AuCuIn (F-43m)

This crystal was derived from AuAgIn (F-43m; itself made from AuIn2 by substitution) by replacing Ag by Cu.

How was it computed?
PBEsol: plane-wave DFT (GPAW), gave the structure
PET-OMAD-S: machine-learned potential, relaxed for itself

Computing times, on virtual CPUs of a shared server
Method | k-points | One run
PBEsol (GPAW) | 10×10×10 | 52 s on 2 CPUs
r2SCAN (GPAW) | 10×10×10 | 2 min on 2 CPUs
PET-OMAD-S | n/a | under 1 s on 1 CPU
One run is the wall time to compute the 3-atom cell from scratch, at fixed geometry with those k-points, plus any analysis of its bands, orbitals and charges, which differs between methods.

A machine-learned potential finds that this structure, once disturbed, distorts and gains at least 23 meV per atom. The plasma energy is the unscreened one, from the bands' slopes on the Fermi surface, which was sampled on a fine grid of its own, and not on the k-mesh. It is not the plasmon's energy, which is shifted by transitions between bands. Among metals that have been measured, Drude fits to optical data mostly come within 10% of such values for simple and noble metals. They are up to about 40% lower for transition metals and their compounds, and lower still for strongly correlated ones. Spin-orbit coupling can matter with Au: in tests on metals with 5d elements, it lowered the plasma energy by 5% typically and 17% at most. The product ρλ of resistivity and mean free path follows from the Fermi surface alone, which was sampled on a fine grid of its own, and not on the k-mesh. It assumes one mean free path λ for all electrons, and gives neither ρ nor λ by itself. The smaller it is, the less resistivity a thin film's or wire's surfaces add. As a guide to real films it is rough: among metals that have been measured, fits to resistivity against thickness match it for some, and are larger for most, at times tenfold. Spin-orbit coupling can matter with Au: in tests on W and Pt, it raised ρλ by 10 to 25%.

Where are the atoms?
Cubic, F-43m (No. 216), with a = 6.178 Å
Cu 4d (1/4, 1/4, 3/4)
In 4c (1/4, 1/4, 1/4)
Au 4a (0, 0, 0)

What does the calculation predict?
Property | Method and value
Formation energy (eV/atom) | PBEsol gives 0.005, PET-OMAD-S gives 0.040
Volume per atom (Å³) | PBEsol gives 19.65, PET-OMAD-S gives 19.64
Drude plasma energy (mean over directions), in eV | PBEsol gives 8.24
Resistivity times mean free path, ρλ (mean over directions), in 10⁻¹⁶ Ω m² | PBEsol gives 8.40

It has no band gap in PBEsol. RPBE in the program Quantum ESPRESSO disagrees on the volume per atom, giving 21.33 Å³.

What is known of its stability?
At 0 K, local-orbital PBEsol in the program SIESTA finds no imaginary vibration at the zone centre, though PET-OMAD-S finds almost no stiffness against one strain.